Relaxed structures: TaWC2

A uniaxial stress strained TaWC2 along [1-100]. Positive strain is tensile. Indices refer to the conventional cell of the ordered crystal (R-3m). On the cubic axes of the simpler crystal in which Ta and W aren't told apart, [1-100] is of the type <211>. The atoms and the rest of the lattice relaxed, so that the only stress is the imposed one.

TaWC2 (R-3m), -1.2% uniaxial strain along [1-100], relaxed in PBE (VASP):
{"group": "C2/m", "cell": {"a": 5.365, "b": 3.144, "c": 5.432, "beta": 109.45}, "sites": [["C", "4i", 0.2487, 0, 0.7465], ["Ta", "2a", 0, 0, 0], ["W", "2d", 0, 0.5, 0.5]]}

TaWC2 (R-3m), +1.2% uniaxial strain along [1-100], relaxed in PBE (VASP):
{"group": "C2/m", "cell": {"a": 5.495, "b": 3.126, "c": 5.396, "beta": 109.63}, "sites": [["C", "4i", 0.2489, 0, 0.7466], ["Ta", "2a", 0, 0, 0], ["W", "2d", 0, 0.5, 0.5]]}

TaWC2 (R-3m), +2.4% uniaxial strain along [1-100], relaxed in PBE (VASP):
{"group": "C2/m", "cell": {"a": 5.56, "b": 3.119, "c": 5.378, "beta": 109.75}, "sites": [["C", "4i", 0.249, 0, 0.7466], ["Ta", "2a", 0, 0, 0], ["W", "2d", 0, 0.5, 0.5]]}

TaWC2 (R-3m), +2.4% uniaxial strain along [1-100], other dimensions held, relaxed in PBE (VASP):
{"group": "C2/m", "cell": {"a": 5.56, "b": 3.135, "c": 5.428, "beta": 109.96}, "sites": [["C", "4i", 0.2489, 0, 0.7466], ["Ta", "2a", 0, 0, 0], ["W", "2d", 0, 0.5, 0.5]]}
